Computed properties of Al3InGa4P6Sb2 (Pm)

Al3InGa4P6Sb2 was derived from In2Ga2P3Sb (R3m; itself made from InP by substitution) by replacing 75% of the In by Al in an ordered pattern.

How was it computed?
VASP relaxed the cell in r2SCAN, with PBE PAW potentials (Al, P, Ga_d, In_d, Sb), a 450 eV cutoff, Gaussian smearing of 0.1 eV. That geometry also served for the hybrid HSE06 (VASP). A copy was also relaxed with PBEsol (VASP).

Computing times, on virtual CPUs of a shared Intel Xeon server
Method | k-points | One run
r2SCAN (VASP) | 8×5×3 | 3.1 min on 12 CPUs
PBEsol (VASP) | 8×5×3 | 3.1 min on 6 CPUs
r2SCAN-L (VASP) | 8×5×3 | 5.2 min on 4 CPUs
HSE06 (VASP) | 5×3×2 | 23 min on 16 CPUs
One run is the wall time to compute the 16-atom cell from scratch, at fixed geometry with those k-points, plus any analysis of its bands, orbitals and charges, which differs between methods.

Spin-orbit coupling is left out of the properties listed below, though the crystal holds Sb. The formation energy's elemental references include orthorhombic P.

Where are the atoms?
Monoclinic, Pm (No. 6), with a = 6.962 Å, b = 4.018 Å, c = 13.357 Å, β = 100.0°
P 1a (0.816, 0, 0.4490), 1b (0.315, 1/2, 0.4459), 1b (0.077, 1/2, 0.6838), 1a (0.544, 0, 0.6795), 1a (0.309, 0, 0.9265), 1b (0.813, 1/2, 0.9365)
Ga 1a (0.998, 0, 0.9887), 1b (0.493, 1/2, 0.9858), 1a (0.755, 0, 0.2686), 1b (0.256, 1/2, 0.2676)
Al 1b (0.004, 1/2, 0.5030), 1a (0.498, 0, 0.5005), 1a (0.248, 0, 0.7443)
In 1b (0.749, 1/2, 0.7438)
Sb 1a (0.063, 0, 0.1890), 1b (0.562, 1/2, 0.1875)

What does the calculation predict?
Property | r2SCAN | HSE06 | PBEsol
Band gap (eV) | 0.23 | 0.61 | 0.00
Formation energy (eV/atom) | −0.450 | n/a | −0.315
Volume per atom (Å³) | 23.00 | n/a | 22.83

The r2SCAN gap is so narrow that the bands may be crossed or inverted.

What is known of its stability?
At 0 K, the machine-learned potential PET-OMat-S finds no imaginary vibration in a supercell of 32 atoms.